Relaxed structures: MoO3

Shear strain was applied to MoO3 between [010] and [001]. The strain is the decrease of the right angle between them, in hundredths of a radian. Only the atoms relaxed in the strained cells.

MoO3 (P21/c), +2.25% shear strain between [010] and [001], relaxed in PBEsol:
{"group": "P-1", "cell": {"a": 7.258, "b": 7.648, "c": 7.857, "alpha": 90.94, "beta": 90.25, "gamma": 90.87}, "sites": [["Mo", "2i", 0.2471, 0.5356, 0.7131], ["Mo", "2i", 0.2485, 0.0371, 0.7875], ["Mo", "2i", 0.2523, 0.0388, 0.2868], ["Mo", "2i", 0.2539, 0.5367, 0.2139], ["O", "2i", 0.0006, 0.4679, 0.7214], ["O", "2i", 0.0015, 0.9676, 0.273], ["O", "2i", 0.2165, 0.2616, 0.2555], ["O", "2i", 0.2174, 0.761, 0.7377], ["O", "2i", 0.2181, 0.5222, 0.9963], ["O", "2i", 0.2237, 0.013, 0.005], ["O", "2i", 0.2772, 0.0252, 0.5054], ["O", "2i", 0.2824, 0.5116, 0.4964], ["O", "2i", 0.2835, 0.2621, 0.7658], ["O", "2i", 0.285, 0.7613, 0.2491], ["O", "2i", 0.4984, 0.9679, 0.7728], ["O", "2i", 0.4989, 0.4684, 0.2202]]}

MoO3 (P21/c), +4.5% shear strain between [010] and [001], relaxed in PBEsol:
{"group": "P-1", "cell": {"a": 7.259, "b": 7.65, "c": 7.858, "alpha": 91.89, "beta": 90.24, "gamma": 91.74}, "sites": [["Mo", "2i", 0.2458, 0.5368, 0.2159], ["Mo", "2i", 0.2461, 0.0383, 0.2885], ["Mo", "2i", 0.2559, 0.5372, 0.7153], ["Mo", "2i", 0.256, 0.0372, 0.7889], ["O", "2i", 0.0007, 0.9671, 0.2726], ["O", "2i", 0.0014, 0.4657, 0.722], ["O", "2i", 0.2163, 0.7608, 0.7417], ["O", "2i", 0.2166, 0.2616, 0.2601], ["O", "2i", 0.2177, 0.519, 0.9973], ["O", "2i", 0.2253, 0.0158, 0.0058], ["O", "2i", 0.2766, 0.0246, 0.5063], ["O", "2i", 0.2837, 0.5131, 0.4973], ["O", "2i", 0.2852, 0.2627, 0.7663], ["O", "2i", 0.2868, 0.7611, 0.2505], ["O", "2i", 0.4976, 0.4649, 0.2204], ["O", "2i", 0.499, 0.969, 0.7732]]}

MoO3 (P21/c), +6.75% shear strain between [010] and [001], relaxed in r2SCAN:
{"group": "P-1", "cell": {"a": 7.191, "b": 7.63, "c": 7.84, "alpha": 92.82, "beta": 91.03, "gamma": 92.6}, "sites": [["Mo", "2i", 0.2453, 0.5409, 0.7129], ["Mo", "2i", 0.2493, 0.0369, 0.2927], ["Mo", "2i", 0.2543, 0.532, 0.2089], ["Mo", "2i", 0.2544, 0.0441, 0.7886], ["O", "2i", 0.0005, 0.5342, 0.2975], ["O", "2i", 0.0019, 0.9673, 0.2051], ["O", "2i", 0.1984, 0.4864, 0.9969], ["O", "2i", 0.2068, 0.9922, 0.5022], ["O", "2i", 0.2168, 0.262, 0.2859], ["O", "2i", 0.2171, 0.7608, 0.7751], ["O", "2i", 0.2833, 0.76, 0.2199], ["O", "2i", 0.2861, 0.2616, 0.7316], ["O", "2i", 0.298, 0.5476, 0.5001], ["O", "2i", 0.2998, 0.0525, 0.0049], ["O", "2i", 0.4957, 0.967, 0.7097], ["O", "2i", 0.4979, 0.4682, 0.2054]]}

MoO3 (P21/c), +6.75% shear strain between [010] and [001], relaxed in PBEsol:
{"group": "P-1", "cell": {"a": 7.26, "b": 7.652, "c": 7.859, "alpha": 92.83, "beta": 90.22, "gamma": 92.62}, "sites": [["Mo", "2i", 0.2444, 0.5368, 0.7142], ["Mo", "2i", 0.2512, 0.0403, 0.7874], ["Mo", "2i", 0.2516, 0.0369, 0.2897], ["Mo", "2i", 0.2569, 0.532, 0.2117], ["O", "2i", 0.0006, 0.5294, 0.2899], ["O", "2i", 0.0022, 0.9721, 0.2151], ["O", "2i", 0.2084, 0.4963, 0.997], ["O", "2i", 0.2164, 0.0032, 0.5038], ["O", "2i", 0.2221, 0.2623, 0.2755], ["O", "2i", 0.2226, 0.7604, 0.7656], ["O", "2i", 0.2794, 0.7607, 0.2319], ["O", "2i", 0.2815, 0.2616, 0.7416], ["O", "2i", 0.2873, 0.0399, 0.0051], ["O", "2i", 0.2911, 0.5339, 0.4987], ["O", "2i", 0.4963, 0.9706, 0.7181], ["O", "2i", 0.499, 0.4733, 0.2114]]}
